Crystal record: SrCrOF4 (Fdd2)

The starting structure is that of BaVOF4 (Fdd2), with V replaced by Cr, and Ba replaced by Sr.

Method
VASP relaxed the atoms and the lattice in PBE+U, with PBE PAW potentials (O, F, Cr_pv, Sr_sv), a 520 eV cutoff, Gaussian smearing of 0.05 eV, U = 3.7 eV on Cr d and 4×4×4 k-points along the computed cell's own vectors. r2SCAN was run once at that geometry, with no U, from the same starting spins. Its potential for Cr has the 3p shell in the core. The spins are collinear and spin–orbit coupling is left out, so no moment has an orbital part. An atom's moment is the part within a sphere round it, so the atoms' moments needn't add up to the cell's. In a test, such moments on V to Ni lay typically 0.2 to 0.4 μB from measured ordered moments. In a test, a search of spin orders like the one below ended with antiparallel spins for three in four known antiferromagnets, and with parallel ones for seven in eight ferromagnets.

Computing times, on virtual CPUs of a shared server
Method | k-points | Work | Runs | Total CPU time
PBE+U (VASP) | 4×4×4 | 1 cell of 28 atoms, relaxed | 6 | 6.9 h
r2SCAN (VASP) | 4×4×4 | 1 cell of 28 atoms, fixed geometry | 1 | 3 h
A total includes any relaxation, mostly from another method's geometry, and further runs for band edges, spin states, other properties or references, whose cells and meshes can differ.

The PBE+U formation energy is against the pure elements, each relaxed by the same method but with no U on Cr. It includes the fitted corrections of Wang et al. (2021) that the Materials Project uses: −0.687 eV for each O, −0.462 eV for each F and −1.999 eV for each Cr. In a test on known compounds, such values lay typically 0.05 eV per atom from measured enthalpies, and over 0.18 in one case of ten. It doesn't show whether the crystal is stable against other compounds.

Structure
The crystal is orthorhombic (Fdd2). Its 28-atom cell in fractional coordinates:
a, b, c = 5.441, 5.441, 13.657 Å; α, β, γ = 100.25°, 79.75°, 83.87°
O 0.7082 0.5032 0.9094
O 0.4062 0.3824 0.0906
O 0.8676 0.8438 0.5906
O 0.7468 0.5418 0.4094
F 0.2742 0.5472 0.4566
F 0.025 0.9782 0.7752
F 0.5755 0.0959 0.3974
F 0.7028 0.9758 0.9566
F 0.3015 0.0271 0.6026
F 0.9808 0.3405 0.0434
F 0.1541 0.6745 0.8974
F 0.6187 0.2724 0.7196
F 0.2229 0.9485 0.1026
F 0.4472 0.6617 0.2804
F 0.0502 0.4531 0.7248
F 0.5883 0.8028 0.7804
F 0.2718 0.225 0.2752
F 0.7969 0.1998 0.2248
F 0.9776 0.6313 0.2196
F 0.9095 0.2692 0.5434
Cr 0.5481 0.3941 0.3455
Cr 0.1436 0.2986 0.1545
Cr 0.9514 0.1064 0.6545
Cr 0.8559 0.7019 0.8455
Sr 0.3623 0.2283 0.8947
Sr 0.6663 0.743 0.1053
Sr 0.0217 0.8877 0.3947
Sr 0.507 0.5837 0.6053

Spin moments in μB, in the same order of atoms:
PBE+U: −0.20 −0.20 −0.20 −0.20 0.00 0.00 −0.01 0.00 −0.01 0.00 −0.01 −0.01 −0.01 −0.01 0.00 −0.01 0.00 0.00 −0.01 0.00 2.21 2.21 2.21 2.21 0.00 0.00 0.00 0.00
r2SCAN: −0.19 −0.19 −0.19 −0.19 0.01 0.01 0.00 0.01 0.00 0.01 0.00 0.00 0.00 0.00 0.01 0.00 0.01 0.01 0.00 0.01 2.14 2.14 2.14 2.14 0.00 0.00 0.00 0.00

Results
Property | Method and value
Net spin moment of the 28-atom cell | PBE+U gives 8.00 μB, r2SCAN gives 8.00 μB
Formation energy | PBE+U gives −3.158 eV/atom
Volume | PBE+U gives 13.84 Å³ per atom

In PBE+U the state given has parallel spins, and a gap at the computed k-points. Its spins started with sizes of 4 μB on Cr. The crystal was first relaxed from a start with parallel spins, and two other patterns of signs were then tried at that geometry. The first state is the one given. The nearest other had antiparallel spins that cancel, and lay within 1 meV per atom of Cr of it, above or below. So small a difference leaves the true order open. The relaxation kept the symmetry of the atoms and their starting spins. Any distortions of under 0.02 Å were then averaged out.